Relaxed structures: PbO

Sheets with different numbers of (100) layers were taken from layered PbO, stacked as in the bulk. Each sheet stands free in vacuum, and its atoms and in-plane lattice relaxed.

PbO (Pbcm), relaxed in PBE+D3(BJ) (GPAW):
{"group": "Pbcm", "cell": {"a": 5.875, "b": 5.541, "c": 4.769}, "sites": [["O", "4d", 0.1383, 0.091, 0.25], ["Pb", "4d", 0.2324, 0.0109, 0.75]]}

PbO (Pbcm), relaxed in revPBE+D3(BJ) (CP2K):
{"group": "Pbcm", "cell": {"a": 5.834, "b": 5.429, "c": 4.842}, "sites": [["O", "4d", 0.1472, 0.0793, 0.25], ["Pb", "4d", 0.2367, 0.005, 0.75]]}

A sheet of PbO (Pbcm), 1 layer, relaxed in PBE+D3(BJ) (GPAW):
8
Lattice="4.7642 0 0 0 5.6147 0 0 0 15.7346" pbc="T T F"
Pb 3.573 0.079 6.505
Pb 1.191 2.728 6.505
O 1.191 0.519 7.071
O 3.573 2.289 7.071
O 1.191 3.326 8.664
O 3.573 5.096 8.664
Pb 3.573 2.886 9.23
Pb 1.191 5.536 9.23

A sheet of PbO (Pbcm), 1 layer, relaxed in revPBE+D3(BJ) (CP2K):
8
Lattice="4.826 0 0 0 5.551 0 0 0 15.7346" pbc="T T F"
Pb 3.62 0.056 6.485
Pb 1.207 2.719 6.485
O 1.207 0.463 7.036
O 3.62 2.313 7.036
O 1.207 3.238 8.699
O 3.62 5.088 8.699
Pb 3.62 2.832 9.249
Pb 1.207 5.495 9.249

A sheet of PbO (Pbcm), 2 layers, relaxed in PBE+D3(BJ) (GPAW):
16
Lattice="4.7657 0 0 0 5.5755 0 0 0 21.5984" pbc="T T F"
Pb 3.574 0.069 6.477
Pb 1.191 2.718 6.477
O 1.191 0.51 7.035
O 3.574 2.278 7.035
O 1.191 3.299 8.644
O 3.574 5.064 8.644
Pb 3.574 2.857 9.206
Pb 1.191 5.506 9.206
Pb 3.574 0.069 12.392
Pb 1.191 2.718 12.392
O 1.191 0.511 12.955
O 3.574 2.276 12.955
O 1.191 3.298 14.563
O 3.574 5.066 14.563
Pb 3.574 2.857 15.121
Pb 1.191 5.506 15.121

A sheet of PbO (Pbcm), 2 layers, relaxed in revPBE+D3(BJ) (CP2K):
16
Lattice="4.8357 0 0 0 5.4729 0 0 0 21.5984" pbc="T T F"
Pb 3.627 0.04 6.474
Pb 1.209 2.696 6.474
O 1.209 0.438 7.01
O 3.627 2.298 7.01
O 1.209 3.177 8.7
O 3.627 5.032 8.7
Pb 3.627 2.776 9.241
Pb 1.209 5.434 9.241
Pb 3.627 0.039 12.358
Pb 1.209 2.697 12.358
O 1.209 0.44 12.898
O 3.627 2.296 12.898
O 1.209 3.175 14.588
O 3.627 5.035 14.588
Pb 3.627 2.777 15.124
Pb 1.209 5.433 15.124
